Relaxed structures: CdTe

In CdTe, one Te atom in 12 was replaced by P, As or Sb. All runs used one cell of 24 atoms, in which the atoms and the lattice relaxed.

P substituting for Te in CdTe (P3121), 1 in 12, relaxed in PBEsol:
24
Lattice="9.0372 0 0 -4.5186 7.7864 -0.0002 0 -0.0004 10.0428" pbc="T T T"
Cd 5.65 1.991 0.022
Cd 3.381 5.784 0.022
Te -1.079 1.92 1.645
Te 3.33 1.98 1.634
Te -3.333 5.811 1.634
Te 1.077 5.873 1.645
Cd 2.265 0 3.348
Cd 6.784 0 3.348
Cd 0.007 3.894 3.342
Cd 4.525 3.892 3.353
Te 3.439 5.866 5.05
Te 5.595 1.913 5.05
Te 1.186 1.975 5.061
Te -1.189 5.806 5.06
Cd -1.137 2.002 6.672
Cd 1.131 5.795 6.673
Cd 3.421 1.656 6.888
Cd -3.428 6.14 6.885
Te 4.522 3.893 8.315
P 2.261 0 8.369
Te 6.781 0 8.369
Te 0.004 3.893 8.423
Cd -1.097 6.13 9.85
Cd 1.09 1.645 9.853

As substituting for Te in CdTe (P3121), 1 in 12, relaxed in PBEsol:
24
Lattice="9.0603 0 0 -4.5301 7.8155 -0.0004 0 -0.0006 10.0703" pbc="T T T"
Cd 5.658 1.98 0.016
Cd 3.394 5.821 0.016
Te 3.346 1.974 1.643
Te -3.35 5.848 1.643
Te -1.104 1.944 1.667
Te 1.1 5.878 1.666
Cd 4.538 3.907 3.343
Cd 2.273 0 3.357
Cd 6.803 0 3.357
Cd 0.008 3.908 3.37
Te 5.63 1.937 5.047
Te 3.426 5.871 5.046
Te 1.181 1.967 5.07
Te -1.184 5.841 5.07
Cd -1.136 1.994 6.697
Cd 1.128 5.835 6.697
Cd 3.445 1.729 6.861
Cd -3.454 6.101 6.857
As 2.268 -0.001 8.392
Te 6.799 -0.001 8.392
Te 0.005 3.907 8.426
Te 4.536 3.908 8.358
Cd 1.077 1.714 9.926
Cd -1.086 6.085 9.923

Sb substituting for Te in CdTe (P3121), 1 in 12, relaxed in PBEsol:
24
Lattice="9.0936 0 0 -4.5468 7.8819 -0.0004 0 -0.0007 10.1229" pbc="T T T"
Cd 5.66 1.973 -0.001
Cd 3.425 5.896 -0.001
Te 3.371 1.977 1.668
Te 7.94 1.991 1.7
Te -3.374 5.912 1.668
Te 1.149 5.897 1.7
Cd 4.555 3.941 3.338
Cd 2.282 0 3.374
Cd 6.827 0 3.374
Cd 0.008 3.941 3.41
Te 5.696 1.985 5.048
Te 3.394 5.89 5.048
Te 1.172 1.969 5.081
Te -1.176 5.905 5.08
Cd -1.122 1.986 6.749
Cd 1.114 5.909 6.749
Cd 3.486 1.859 6.805
Cd 5.599 6.04 6.804
Sb 2.28 -0.001 8.436
Te 6.824 -0.001 8.436
Te 0.005 3.939 8.448
Te 4.552 3.941 8.423
Cd 1.052 1.841 10.067
Cd -1.061 6.022 10.066
